Hf2NbCN2 (P-3m1)

Hf2NbCN2 was built from Hf2ZrCN2 (P-3m1; itself made from HfN by substitution) by replacing Zr by Nb.

VASP relaxed the cell in r2SCAN, with PBE PAW potentials (C, N, Nb_sv, Hf_pv), a 520 eV cutoff, Gaussian smearing of 0.1 eV. A copy was also relaxed with PBE (VASP) and the machine-learned potential SevenNet-0.

Computing times, on virtual CPUs of a shared server
Method | k-points | One run
r2SCAN (VASP) | 13×13×5 | not given
r2SCAN (GPAW) | 13×13×5 | 4.2 min on 8 CPUs
PBE (VASP) | 13×13×5 | not given
TPSS (VASP) | 13×13×5 | not given
SevenNet-0 | n/a | under 1 s on 1 CPU
One run is the wall time to compute the 6-atom cell from scratch, at fixed geometry with those k-points, plus any analysis of its bands, orbitals and charges, which differs between methods.

A machine-learned potential finds that this structure, once disturbed, distorts and gains at least 8 meV per atom. The formation energy's elemental references include diamond-cubic C. The density of states is a broadened average over interpolated bands, and can be 20% or more from the value at the Fermi level itself.

The crystal is trigonal (P-3m1). Its primitive cell in extended XYZ format, in Å:
6
Lattice="1.5998 -2.7709 0 1.5998 2.7709 0 0 0 7.8072" pbc="T T T"
C 0 0 3.904
N 1.6 -0.924 6.521
N 1.6 0.924 1.287
Nb 0 0 0
Hf 1.6 0.924 5.232
Hf 1.6 -0.924 2.576

Method | Formation energy (eV/atom) | Volume per atom (Å³) | Bulk modulus (GPa) | Density of states at E_F (states/eV per atom)
r2SCAN | −1.486 | 11.54 | n/a | 0.29
PBE | −1.293 | 11.65 | n/a | 0.31
SevenNet-0 | −1.284 | 11.78 | 304 | n/a

It has no band gap in r2SCAN, and the states at the Fermi level are mainly Nb d and Hf d.

At 0 K, SevenNet-0 finds it unstable, with imaginary vibration in a supercell of 24 atoms (down to 82i cm⁻¹).